Relaxed structures: CuBSe2

Biaxial strain was applied to CuBSe2 in the (001) plane. Positive strain is tensile. The atoms and the rest of the lattice relaxed, so that the only stress is the imposed one.

CuBSe2 (I-42d), relaxed in HSE06 (VASP):
{"group": "I-42d", "cell": {"a": 5.322, "c": 9.578}, "sites": [["B", "4b", 0, 0, 0.5], ["Cu", "4a", 0, 0, 0], ["Se", "8d", 0.1984, 0.75, 0.625]]}

CuBSe2 (I-42d), relaxed in SOGGA11 (VASP):
{"group": "I-42d", "cell": {"a": 5.322, "c": 9.479}, "sites": [["B", "4b", 0, 0, 0.5], ["Cu", "4a", 0, 0, 0], ["Se", "8d", 0.1975, 0.75, 0.625]]}

CuBSe2 (I-42d), relaxed in vdW-DF-cx (Quantum ESPRESSO):
{"group": "I-42d", "cell": {"a": 5.26, "c": 9.64}, "sites": [["B", "4b", 0, 0, 0.5], ["Cu", "4a", 0, 0, 0], ["Se", "8d", 0.2049, 0.75, 0.625]]}

CuBSe2 (I-42d), -1.5% biaxial strain in the (001) plane, relaxed in HSE06 (VASP):
{"group": "I-42d", "cell": {"a": 5.242, "c": 9.727}, "sites": [["B", "4b", 0, 0, 0.5], ["Cu", "4a", 0, 0, 0], ["Se", "8d", 0.2001, 0.75, 0.625]]}

CuBSe2 (I-42d), -1.5% biaxial strain in the (001) plane, relaxed in PBEsol (GPAW):
{"group": "I-42d", "cell": {"a": 5.174, "c": 9.802}, "sites": [["B", "4b", 0, 0, 0.5], ["Cu", "4a", 0, 0, 0], ["Se", "8d", 0.2054, 0.75, 0.625]]}

CuBSe2 (I-42d), -1.5% biaxial strain in the (001) plane, relaxed in r2SCAN (VASP):
{"group": "I-42d", "cell": {"a": 5.21, "c": 9.824}, "sites": [["B", "4b", 0, 0, 0.5], ["Cu", "4a", 0, 0, 0], ["Se", "8d", 0.205, 0.75, 0.625]]}

CuBSe2 (I-42d), -1.5% biaxial strain in the (001) plane, relaxed in SOGGA11 (VASP):
{"group": "I-42d", "cell": {"a": 5.242, "c": 9.665}, "sites": [["B", "4b", 0, 0, 0.5], ["Cu", "4a", 0, 0, 0], ["Se", "8d", 0.1986, 0.75, 0.625]]}

CuBSe2 (I-42d), -1.5% biaxial strain in the (001) plane, relaxed in vdW-DF-cx (Quantum ESPRESSO):
{"group": "I-42d", "cell": {"a": 5.182, "c": 9.802}, "sites": [["B", "4b", 0, 0, 0.5], ["Cu", "4a", 0, 0, 0], ["Se", "8d", 0.2062, 0.75, 0.625]]}

CuBSe2 (I-42d), -3% biaxial strain in the (001) plane, relaxed in HSE06 (VASP):
{"group": "I-42d", "cell": {"a": 5.163, "c": 9.88}, "sites": [["B", "4b", 0, 0, 0.5], ["Cu", "4a", 0, 0, 0], ["Se", "8d", 0.2016, 0.75, 0.625]]}

CuBSe2 (I-42d), -3% biaxial strain in the (001) plane, relaxed in PBEsol (GPAW):
{"group": "I-42d", "cell": {"a": 5.095, "c": 9.958}, "sites": [["B", "4b", 0, 0, 0.5], ["Cu", "4a", 0, 0, 0], ["Se", "8d", 0.2065, 0.75, 0.625]]}

CuBSe2 (I-42d), -3% biaxial strain in the (001) plane, relaxed in r2SCAN (VASP):
{"group": "I-42d", "cell": {"a": 5.13, "c": 9.974}, "sites": [["B", "4b", 0, 0, 0.5], ["Cu", "4a", 0, 0, 0], ["Se", "8d", 0.2064, 0.75, 0.625]]}

CuBSe2 (I-42d), -3% biaxial strain in the (001) plane, relaxed in SOGGA11 (VASP):
{"group": "I-42d", "cell": {"a": 5.162, "c": 9.844}, "sites": [["B", "4b", 0, 0, 0.5], ["Cu", "4a", 0, 0, 0], ["Se", "8d", 0.1997, 0.75, 0.625]]}

CuBSe2 (I-42d), -3% biaxial strain in the (001) plane, relaxed in vdW-DF-cx (Quantum ESPRESSO):
{"group": "I-42d", "cell": {"a": 5.103, "c": 9.96}, "sites": [["B", "4b", 0, 0, 0.5], ["Cu", "4a", 0, 0, 0], ["Se", "8d", 0.2073, 0.75, 0.625]]}

CuBSe2 (I-42d), -4.5% biaxial strain in the (001) plane, relaxed in HSE06 (VASP):
{"group": "I-42d", "cell": {"a": 5.083, "c": 10.03}, "sites": [["B", "4b", 0, 0, 0.5], ["Cu", "4a", 0, 0, 0], ["Se", "8d", 0.2031, 0.75, 0.625]]}

CuBSe2 (I-42d), -4.5% biaxial strain in the (001) plane, relaxed in PBEsol (GPAW):
{"group": "I-42d", "cell": {"a": 5.017, "c": 10.113}, "sites": [["B", "4b", 0, 0, 0.5], ["Cu", "4a", 0, 0, 0], ["Se", "8d", 0.2075, 0.75, 0.625]]}

CuBSe2 (I-42d), -4.5% biaxial strain in the (001) plane, relaxed in r2SCAN (VASP):
{"group": "I-42d", "cell": {"a": 5.051, "c": 10.123}, "sites": [["B", "4b", 0, 0, 0.5], ["Cu", "4a", 0, 0, 0], ["Se", "8d", 0.2077, 0.75, 0.625]]}

CuBSe2 (I-42d), -4.5% biaxial strain in the (001) plane, relaxed in SOGGA11 (VASP):
{"group": "I-42d", "cell": {"a": 5.082, "c": 10.018}, "sites": [["B", "4b", 0, 0, 0.5], ["Cu", "4a", 0, 0, 0], ["Se", "8d", 0.2007, 0.75, 0.625]]}

CuBSe2 (I-42d), -4.5% biaxial strain in the (001) plane, relaxed in vdW-DF-cx (Quantum ESPRESSO):
{"group": "I-42d", "cell": {"a": 5.024, "c": 10.116}, "sites": [["B", "4b", 0, 0, 0.5], ["Cu", "4a", 0, 0, 0], ["Se", "8d", 0.2084, 0.75, 0.625]]}

CuBSe2 (I-42d), -4.5% biaxial strain in the (001) plane, other dimensions held, relaxed in HSE06 (VASP):
{"group": "I-42d", "cell": {"a": 5.083, "c": 9.577}, "sites": [["B", "4b", 0, 0, 0.5], ["Cu", "4a", 0, 0, 0], ["Se", "8d", 0.2024, 0.75, 0.625]]}

CuBSe2 (I-42d), -4.5% biaxial strain in the (001) plane, other dimensions held, relaxed in PBEsol (GPAW):
{"group": "I-42d", "cell": {"a": 5.017, "c": 9.642}, "sites": [["B", "4b", 0, 0, 0.5], ["Cu", "4a", 0, 0, 0], ["Se", "8d", 0.2063, 0.75, 0.625]]}

CuBSe2 (I-42d), -4.5% biaxial strain in the (001) plane, other dimensions held, relaxed in r2SCAN (VASP):
{"group": "I-42d", "cell": {"a": 5.051, "c": 9.671}, "sites": [["B", "4b", 0, 0, 0.5], ["Cu", "4a", 0, 0, 0], ["Se", "8d", 0.2065, 0.75, 0.625]]}

CuBSe2 (I-42d), -4.5% biaxial strain in the (001) plane, other dimensions held, relaxed in SOGGA11 (VASP):
{"group": "I-42d", "cell": {"a": 5.082, "c": 9.48}, "sites": [["B", "4b", 0, 0, 0.5], ["Cu", "4a", 0, 0, 0], ["Se", "8d", 0.1997, 0.75, 0.625]]}

CuBSe2 (I-42d), -4.5% biaxial strain in the (001) plane, other dimensions held, relaxed in vdW-DF-cx (Quantum ESPRESSO):
{"group": "I-42d", "cell": {"a": 5.024, "c": 9.639}, "sites": [["B", "4b", 0, 0, 0.5], ["Cu", "4a", 0, 0, 0], ["Se", "8d", 0.2071, 0.75, 0.625]]}
